Relaxed structures: CuGeF6

The Ge and Cu atoms of CuGeF6 were arranged in different patterns on the sites that they share. All patterns used one cell of 24 atoms with 6 of these sites, and the atoms and the lattice relaxed.

CuGeF6 (P3), spin-polarized, relaxed in PBEsol (Quantum ESPRESSO):
{"group": "P3", "cell": {"a": 5.027, "c": 13.339}, "sites": [["Cu", "1b", "1/3", "2/3", 0.3289], ["Cu", "1c", "2/3", "1/3", 0.1795], ["Cu", "1c", "2/3", "1/3", 0.6491], ["F", "3d", 0.0068, 0.3981, 0.7572], ["F", "3d", 0.0134, 0.6388, 0.2455], ["F", "3d", 0.029, 0.3137, 0.4188], ["F", "3d", 0.0713, 0.7387, 0.9113], ["F", "3d", 0.3008, 0.2812, 0.5755], ["F", "3d", 0.3294, 0.0569, 0.0649], ["Ge", "1a", 0, 0, 0.0016], ["Ge", "1a", 0, 0, 0.4931], ["Ge", "1b", "1/3", "2/3", 0.8242]]}

CuGeF6 (P-3), spin-polarized, relaxed in PBEsol (Quantum ESPRESSO) (doubtful):
{"group": "P-3", "cell": {"a": 5.088, "c": 13.521}, "sites": [["Cu", "1a", 0, 0, 0], ["Cu", "2d", "1/3", "2/3", 0.8417], ["F", "6g", 0.0186, 0.3954, 0.2439], ["F", "6g", 0.06, 0.6961, 0.3988], ["F", "6g", 0.0723, 0.3299, 0.9198], ["Ge", "1b", 0, 0, 0.5], ["Ge", "2d", "1/3", "2/3", 0.3192]]}
